Relaxed structures: HfZr5N6

Shear strain was applied to HfZr5N6 between [010] and [001]. The strain is the decrease of the right angle between them, in hundredths of a radian. Indices refer to the conventional cell of the ordered crystal (C2/m). On the cubic axes of the simpler crystal in which Zr and Hf aren't told apart, [001] is of the type <211> and [010] is of the type <110>. Only the atoms relaxed in the strained cells.

HfZr5N6 (C2/m), +1.5% shear strain between [010] and [001], relaxed in PBEsol (VASP):
{"group": "P-1", "cell": {"a": 3.211, "b": 5.565, "c": 8.496, "alpha": 108.91, "beta": 100.61, "gamma": 90.86}, "sites": [["Hf", "1e", 0.5, 0.5, 0], ["N", "2i", 0.0812, 0.7427, 0.1619], ["N", "2i", 0.25, 0.2493, 0.5001], ["N", "2i", 0.4181, 0.7461, 0.8357], ["Zr", "1a", 0, 0, 0], ["Zr", "2i", 0.1669, 0.5002, 0.3343], ["Zr", "2i", 0.3337, 0.9997, 0.6671]]}

HfZr5N6 (C2/m), +3% shear strain between [010] and [001], relaxed in PBEsol (VASP):
{"group": "P-1", "cell": {"a": 3.212, "b": 5.565, "c": 8.488, "alpha": 108.76, "beta": 100.33, "gamma": 91.72}, "sites": [["Hf", "1e", 0.5, 0.5, 0], ["N", "2i", 0.0814, 0.7427, 0.1619], ["N", "2i", 0.25, 0.2493, 0.5001], ["N", "2i", 0.4183, 0.7461, 0.8357], ["Zr", "1a", 0, 0, 0], ["Zr", "2i", 0.1668, 0.5002, 0.3343], ["Zr", "2i", 0.3338, 0.9997, 0.667]]}

HfZr5N6 (C2/m), +4.5% shear strain between [010] and [001], relaxed in PBEsol (VASP):
{"group": "P-1", "cell": {"a": 3.212, "b": 5.566, "c": 8.48, "alpha": 108.6, "beta": 100.06, "gamma": 92.58}, "sites": [["Hf", "1e", 0.5, 0.5, 0], ["N", "2i", 0.0816, 0.7427, 0.1619], ["N", "2i", 0.25, 0.2493, 0.5001], ["N", "2i", 0.4185, 0.7461, 0.8357], ["Zr", "1a", 0, 0, 0], ["Zr", "2i", 0.1666, 0.5001, 0.3343], ["Zr", "2i", 0.334, 0.9998, 0.667]]}
